Relaxed structures: RuCoCuAl

In RuCoCuAl, every Ru atom was replaced by Rh or Ir. Each began in the structure of RuCoCuAl, and the atoms and the lattice relaxed within its symmetry.

RuCoCuAl (F-43m), spin-polarized, relaxed in PBE (GPAW):
{"group": "F-43m", "cell": {"a": 5.869}, "sites": [["Al", "4c", 0.25, 0.25, 0.25], ["Co", "4a", 0, 0, 0], ["Cu", "4d", 0.25, 0.25, 0.75], ["Ru", "4b", 0, 0, 0.5]]}

RhCoCuAl (F-43m), spin-polarized, relaxed in PBE (GPAW):
{"group": "F-43m", "cell": {"a": 5.87}, "sites": [["Al", "4c", 0.25, 0.25, 0.25], ["Co", "4a", 0, 0, 0], ["Cu", "4d", 0.25, 0.25, 0.75], ["Rh", "4b", 0, 0, 0.5]]}

IrCoCuAl (F-43m), spin-polarized, relaxed in PBEsol (VASP):
{"group": "F-43m", "cell": {"a": 5.807}, "sites": [["Al", "4c", 0.25, 0.25, 0.25], ["Co", "4a", 0, 0, 0], ["Cu", "4d", 0.25, 0.25, 0.75], ["Ir", "4b", 0, 0, 0.5]]}
